Crystal record: AuCuSeS3 (P21/m)

The starting structure is a calculated one from the Open Quantum Materials Database.

Structure relaxed by HSE06 in our DFT code. Also run on that structure: the hybrid HSE03+SOC (our DFT code). Relaxed separately: r2SCAN (our DFT code) and the machine-learned potential PET-MAD-S 1.6.

Computing times, on virtual CPUs of a shared AMD EPYC server
Method | k-points | One run
HSE06 (our DFT code) | 6×4×3 | 1.7 min on 4 CPUs
r2SCAN (our DFT code) | 6×4×3 | 74 s on 1 CPU
MS0 (VASP) | 6×4×3 | not given
r2SCAN+rVV10 (our DFT code) | 6×4×3 | 48 s on 1 CPU
HSE03+SOC (our DFT code) | 4×3×2 | 3 min on 6 CPUs
PET-MAD-S 1.6 | n/a | under 1 s on 1 CPU
One run is the wall time to compute the 12-atom cell from scratch, at fixed geometry with those k-points, plus any analysis of its bands, orbitals and charges, which differs between methods. Semilocal runs correct the energies, forces and stresses of HSE03+SOC (our DFT code) for a coarse k-mesh, and a single run's time leaves them out.

The formation energy's elemental references include the S8 molecule. HSE03 is the screened hybrid HSE with about the range that was first printed for it, which is shorter than HSE06's.

Property | Method and value
Band gap (eV) | HSE06 gives 1.20, r2SCAN gives 0.53, HSE03+SOC gives 1.07
Formation energy (eV/atom) | HSE06 gives −0.078, r2SCAN gives −0.115, PET-MAD-S 1.6 gives −0.115
Volume per atom (Å³) | HSE06 gives 21.02, r2SCAN gives 20.56, PET-MAD-S 1.6 gives 20.91
Bulk modulus (GPa) | PET-MAD-S 1.6 gives 40
Harmonic-mean electron mass (m_e) | r2SCAN gives 0.817, HSE03+SOC gives 0.707
Harmonic-mean hole mass (m_e) | r2SCAN gives 1.13, HSE03+SOC gives 1.04
Shear modulus (GPa) | PET-MAD-S 1.6 gives 23

In HSE06 the gap is indirect.

At 0 K, PBEsol in our DFT code finds no imaginary vibration at the zone centre.

{"space_group": "P21/m (No. 11)", "abc_angstrom": [4.691, 6.981, 7.764], "angles": [90, 97.25, 90], "sites": [["S", "2e", 0.5942, 0.25, 0.6467], ["S", "4f", 0.1316, 0.5171, 0.3039], ["Cu", "2e", 0.4394, 0.25, 0.3504], ["Se", "2e", 0.6627, 0.25, 0.0779], ["Au", "2a", 0, 0, 0]]}

Cu has 3 S at 2.32 to 2.36 and 1 Se at 2.48 Å; Au has 2 S at 2.36 and 2 Se at 2.48 Å.